Relaxed structures: Pd8Cu

Films of Pd8Cu with (110) faces were cut to different thicknesses. Each has the bulk's composition, and bare surfaces. Indices refer to the conventional cell of the ordered crystal (I4/mmm). On the cubic axes of the simpler crystal in which Cu and Pd aren't told apart, (110) is of the type {100}. The in-plane lattice was held at the bulk's, and all atoms relaxed.

The (110) surface of Pd8Cu (I4/mmm), 5.8 Å film, relaxed in r2SCAN:
9
Lattice="6.1341 0.004 0 -1.225 3.6741 0 0 0 16.8093" pbc="T T F"
Pd 0 0 6.509
Pd 3.714 1.238 6.525
Pd 1.195 2.44 6.525
Pd 1.792 0.598 8.405
Cu -0.613 1.837 8.405
Pd 3.117 3.081 8.405
Pd 0 0 10.3
Pd 3.714 1.238 10.285
Pd 1.195 2.44 10.285

The (110) surface of Pd8Cu (I4/mmm), 5.8 Å film, relaxed in PBEsol:
9
Lattice="6.0823 -0.0002 0 -1.2171 3.6505 0 0 0 16.8093" pbc="T T F"
Pd 0 0 6.53
Pd 3.678 1.226 6.542
Pd 1.188 2.424 6.542
Pd 1.781 0.594 8.405
Cu -0.609 1.825 8.405
Pd 3.084 3.056 8.405
Pd 0 0 10.279
Pd 3.678 1.226 10.267
Pd 1.188 2.424 10.267

The (110) surface of Pd8Cu (I4/mmm), 11.5 Å film, relaxed in r2SCAN:
18
Lattice="6.1341 0.004 0 -1.225 3.6741 0 0 0 22.5792" pbc="T T F"
Pd 0 0 6.5
Pd 3.715 1.239 6.494
Pd 1.195 2.44 6.494
Pd 1.8 0.6 8.385
Cu -0.613 1.837 8.377
Pd 3.109 3.078 8.385
Pd 0 0 10.281
Pd 3.701 1.234 10.299
Pd 1.208 2.444 10.299
Pd 1.82 0.607 12.28
Pd -0.613 1.837 12.298
Pd 3.089 3.071 12.28
Cu 0 0 14.202
Pd 3.722 1.241 14.195
Pd 1.187 2.437 14.195
Pd 1.807 0.603 16.085
Pd -0.613 1.837 16.079
Pd 3.102 3.076 16.085

The (110) surface of Pd8Cu (I4/mmm), 11.5 Å film, relaxed in PBEsol:
18
Lattice="6.0823 -0.0002 0 -1.2171 3.6505 0 0 0 22.5792" pbc="T T F"
Pd 0 0 6.543
Pd 3.679 1.227 6.537
Pd 1.186 2.424 6.537
Pd 1.789 0.596 8.407
Cu -0.609 1.825 8.403
Pd 3.077 3.054 8.407
Pd 0 0 10.295
Pd 3.667 1.223 10.308
Pd 1.198 2.428 10.308
Pd 1.807 0.602 12.271
Pd -0.609 1.825 12.284
Pd 3.058 3.048 12.271
Cu 0 0 14.177
Pd 3.685 1.229 14.172
Pd 1.18 2.422 14.172
Pd 1.795 0.598 16.042
Pd -0.609 1.825 16.036
Pd 3.071 3.052 16.042

The (110) surface of Pd8Cu (I4/mmm), 17.3 Å film, relaxed in r2SCAN:
27
Lattice="6.1341 0.004 0 -1.225 3.6741 0 0 0 28.3491" pbc="T T F"
Pd 0 0 6.467
Pd 3.711 1.237 6.469
Pd 1.198 2.441 6.469
Cu -0.613 1.837 8.347
Pd 1.796 0.599 8.356
Pd 3.113 3.079 8.356
Pd 0 0 10.256
Pd 3.701 1.234 10.27
Pd 1.208 2.444 10.27
Pd 1.82 0.607 12.251
Pd -0.613 1.837 12.276
Pd 3.089 3.071 12.251
Cu 0 0 14.175
Pd 3.718 1.24 14.175
Pd 1.191 2.438 14.175
Pd 1.82 0.607 16.098
Pd -0.613 1.837 16.073
Pd 3.089 3.071 16.098
Pd 0 0 18.093
Pd 3.701 1.234 18.079
Pd 1.208 2.444 18.079
Pd 1.796 0.599 19.993
Cu -0.613 1.837 20.002
Pd 3.113 3.079 19.993
Pd 0 0 21.882
Pd 3.711 1.237 21.88
Pd 1.198 2.441 21.88

The (110) surface of Pd8Cu (I4/mmm), 17.3 Å film, relaxed in PBEsol:
27
Lattice="6.0823 -0.0002 0 -1.2171 3.6505 0 0 0 28.3491" pbc="T T F"
Pd 0 0 6.533
Pd 3.677 1.226 6.534
Pd 1.189 2.424 6.534
Pd 1.786 0.595 8.402
Cu -0.609 1.825 8.397
Pd 3.079 3.055 8.402
Pd 0 0 10.292
Pd 3.667 1.223 10.305
Pd 1.198 2.428 10.305
Pd 1.805 0.602 12.266
Pd -0.609 1.825 12.287
Pd 3.06 3.048 12.266
Cu 0 0 14.175
Pd 3.681 1.227 14.175
Pd 1.185 2.423 14.175
Pd 1.805 0.602 16.083
Pd -0.609 1.825 16.062
Pd 3.06 3.048 16.083
Pd 3.667 1.223 18.045
Pd 1.198 2.428 18.045
Pd 0 0 18.057
Pd 1.786 0.595 19.947
Pd 3.079 3.055 19.947
Cu -0.609 1.825 19.952
Pd 0 0 21.817
Pd 3.677 1.226 21.816
Pd 1.189 2.424 21.816
